Relaxed structures: Ta5NbC3

Biaxial strain was applied to Ta5NbC3 in the (100) plane. Positive strain is tensile. Indices refer to the conventional cell of the ordered crystal (Cm). On the hexagonal axes of the simpler crystal in which Nb and Ta aren't told apart, (100) is of the type {10-10}. The atoms and the rest of the lattice relaxed, so that the only stress is the imposed one.

Ta5NbC3 (Cm), relaxed in PBEsol:
{"group": "Cm", "cell": {"a": 16.096, "b": 3.098, "c": 4.926, "beta": 90.01}, "sites": [["C", "2a", 0.0004, 0, 0.0001], ["C", "2a", 0.1667, 0.5, 0.0001], ["C", "2a", 0.3329, 0, 0.0011], ["Nb", "2a", 0.3888, 0.5, 0.748], ["Ta", "2a", 0.0557, 0.5, 0.747], ["Ta", "2a", 0.1112, 0, 0.2533], ["Ta", "2a", 0.2222, 0, 0.7473], ["Ta", "2a", 0.2777, 0.5, 0.2527], ["Ta", "2a", 0.4445, 0, 0.2504]]}

Ta5NbC3 (Cm), -1% biaxial strain in the (100) plane, relaxed in r2SCAN:
{"group": "Cm", "cell": {"a": 16.301, "b": 3.084, "c": 4.897, "beta": 90.38}, "sites": [["C", "2a", 0.0006, 0, 0.0002], ["C", "2a", 0.1667, 0.5, 0.0003], ["C", "2a", 0.3327, 0, 0.0014], ["Nb", "2a", 0.3884, 0.5, 0.7458], ["Ta", "2a", 0.0554, 0.5, 0.7457], ["Ta", "2a", 0.1115, 0, 0.2549], ["Ta", "2a", 0.2218, 0, 0.746], ["Ta", "2a", 0.278, 0.5, 0.2542], ["Ta", "2a", 0.4448, 0, 0.2515]]}

Ta5NbC3 (Cm), -1% biaxial strain in the (100) plane, relaxed in PBEsol:
{"group": "Cm", "cell": {"a": 16.215, "b": 3.067, "c": 4.876, "beta": 90.42}, "sites": [["C", "2a", 0.0005, 0, 0], ["C", "2a", 0.1668, 0.5, 0.0002], ["C", "2a", 0.3329, 0, 0.001], ["Nb", "2a", 0.3885, 0.5, 0.7471], ["Ta", "2a", 0.0554, 0.5, 0.7462], ["Ta", "2a", 0.1115, 0, 0.2541], ["Ta", "2a", 0.2219, 0, 0.7465], ["Ta", "2a", 0.2781, 0.5, 0.2536], ["Ta", "2a", 0.4448, 0, 0.2513]]}

Ta5NbC3 (Cm), -2% biaxial strain in the (100) plane, relaxed in r2SCAN:
{"group": "Cm", "cell": {"a": 16.417, "b": 3.053, "c": 4.847, "beta": 90.76}, "sites": [["C", "2a", 0.0006, 0, 0.0001], ["C", "2a", 0.1667, 0.5, 0.0003], ["C", "2a", 0.3327, 0, 0.0013], ["Nb", "2a", 0.388, 0.5, 0.7452], ["Ta", "2a", 0.055, 0.5, 0.7449], ["Ta", "2a", 0.1119, 0, 0.2555], ["Ta", "2a", 0.2214, 0, 0.7453], ["Ta", "2a", 0.2784, 0.5, 0.255], ["Ta", "2a", 0.4452, 0, 0.2523]]}

Ta5NbC3 (Cm), -2% biaxial strain in the (100) plane, relaxed in PBEsol:
{"group": "Cm", "cell": {"a": 16.336, "b": 3.036, "c": 4.827, "beta": 90.84}, "sites": [["C", "2a", 0.0005, 0, 0], ["C", "2a", 0.1668, 0.5, 0.0002], ["C", "2a", 0.3329, 0, 0.0009], ["Nb", "2a", 0.3881, 0.5, 0.7463], ["Ta", "2a", 0.0551, 0.5, 0.7454], ["Ta", "2a", 0.1119, 0, 0.2549], ["Ta", "2a", 0.2215, 0, 0.7457], ["Ta", "2a", 0.2784, 0.5, 0.2545], ["Ta", "2a", 0.4451, 0, 0.2521]]}

Ta5NbC3 (Cm), -3% biaxial strain in the (100) plane, relaxed in r2SCAN:
{"group": "Cm", "cell": {"a": 16.544, "b": 3.022, "c": 4.798, "beta": 91.13}, "sites": [["C", "2a", 0.0006, 0, 0.0001], ["C", "2a", 0.1667, 0.5, 0.0004], ["C", "2a", 0.3327, 0, 0.0012], ["Nb", "2a", 0.3875, 0.5, 0.7446], ["Ta", "2a", 0.0546, 0.5, 0.7443], ["Ta", "2a", 0.1124, 0, 0.2561], ["Ta", "2a", 0.221, 0, 0.7447], ["Ta", "2a", 0.2789, 0.5, 0.2557], ["Ta", "2a", 0.4456, 0, 0.2529]]}

Ta5NbC3 (Cm), -3% biaxial strain in the (100) plane, relaxed in PBEsol:
{"group": "Cm", "cell": {"a": 16.467, "b": 3.005, "c": 4.778, "beta": 91.29}, "sites": [["C", "2a", 0.0005, 0, 0.9999], ["C", "2a", 0.1668, 0.5, 0.0003], ["C", "2a", 0.3329, 0, 0.0007], ["Nb", "2a", 0.3876, 0.5, 0.7456], ["Ta", "2a", 0.0546, 0.5, 0.7447], ["Ta", "2a", 0.1123, 0, 0.2556], ["Ta", "2a", 0.2211, 0, 0.745], ["Ta", "2a", 0.2789, 0.5, 0.2553], ["Ta", "2a", 0.4456, 0, 0.2529]]}

Ta5NbC3 (Cm), -3% biaxial strain in the (100) plane, other dimensions held, relaxed in r2SCAN:
{"group": "Cm", "cell": {"a": 16.184, "b": 3.022, "c": 4.798, "beta": 90.0}, "sites": [["C", "2a", 0.0005, 0, 0.0002], ["C", "2a", 0.1667, 0.5, 0.0003], ["C", "2a", 0.3328, 0, 0.001], ["Nb", "2a", 0.3887, 0.5, 0.7437], ["Ta", "2a", 0.0557, 0.5, 0.7435], ["Ta", "2a", 0.1112, 0, 0.257], ["Ta", "2a", 0.2221, 0, 0.7437], ["Ta", "2a", 0.2778, 0.5, 0.2564], ["Ta", "2a", 0.4445, 0, 0.2542]]}

Ta5NbC3 (Cm), -3% biaxial strain in the (100) plane, other dimensions held, relaxed in PBEsol:
{"group": "Cm", "cell": {"a": 16.096, "b": 3.005, "c": 4.778, "beta": 90.01}, "sites": [["C", "2a", 0.1671, 0.5, 0.9994], ["C", "2a", 0.3333, 0, 0.9998], ["C", "2a", 0.4997, 0.5, 0.9999], ["Nb", "2a", 0.1112, 0, 0.2554], ["Ta", "2a", 0.0557, 0.5, 0.7458], ["Ta", "2a", 0.2223, 0, 0.744], ["Ta", "2a", 0.2778, 0.5, 0.2561], ["Ta", "2a", 0.3889, 0.5, 0.7435], ["Ta", "2a", 0.4443, 0, 0.2561]]}
